Sn2Cd4STe5 (Cm)

This crystal was modelled from Sn2Ge4STe5 (Cm; itself made from GeTe by substitution) by replacing Ge by Cd.

How was it computed?
Structure relaxed by PBEsol in the program VASP. Also run on that structure: r2SCAN (VASP). Relaxed separately: the machine-learned potential PET-MAD-S 1.6.

Computing times, on virtual CPUs of a shared Intel Xeon server
Method | k-points | One run
PBEsol (VASP) | 8×4×8 | 2.4 min on 8 CPUs
r2SCAN (VASP) | 8×4×8 | 14 min on 8 CPUs
PET-MAD-S 1.6 | n/a | under 1 s on 1 CPU
One run is the wall time to compute the 12-atom cell from scratch, at fixed geometry with those k-points, plus any analysis of its bands, orbitals and charges, which differs between methods.

A machine-learned potential finds that this structure, once disturbed, distorts and gains at least 28 meV per atom. The formation energy's elemental references include the S8 molecule. The density of states is a broadened average over interpolated bands, and can be 20% or more from the value at the Fermi level itself.

What does the calculation predict?
Formation energy (eV/atom): PBEsol gives −0.299, PET-MAD-S 1.6 gives −0.397
Volume per atom (Å³): PBEsol gives 27.14, PET-MAD-S 1.6 gives 28.51
Bulk modulus (GPa): PET-MAD-S 1.6 gives 39
Density of states within 0.4 eV of E_F (states/eV per atom): PBEsol gives 0.20, r2SCAN gives 0.16

It has no band gap in PBEsol.

What is known of its stability?
At 0 K, PET-MAD-S 1.6 finds no imaginary vibration in a supercell of 24 atoms.

Where are the atoms?
data_Sn2Cd4STe5
_symmetry_space_group_name_H-M 'Cm'
_symmetry_Int_Tables_number 8
_cell_length_a 18.365
_cell_length_b 4.276
_cell_length_c 8.515
_cell_angle_alpha 90
_cell_angle_beta 103.1
_cell_angle_gamma 90
loop_
_atom_site_label
_atom_site_fract_x
_atom_site_fract_y
_atom_site_fract_z
S1 0.4952 0 0.7255
Cd1 0.9973 0 0.524
Cd2 0.663 0 0.3226
Cd3 0.6519 0 0.8152
Cd4 0.3328 0 0.1506
Sn1 0.9964 0 0.9845
Sn2 0.3398 0 0.6556
Te1 0.1592 0 0.5716
Te2 0.1675 0 0.0681
Te3 0.8249 0 0.9025
Te4 0.8325 0 0.3926
Te5 0.4976 0 0.2401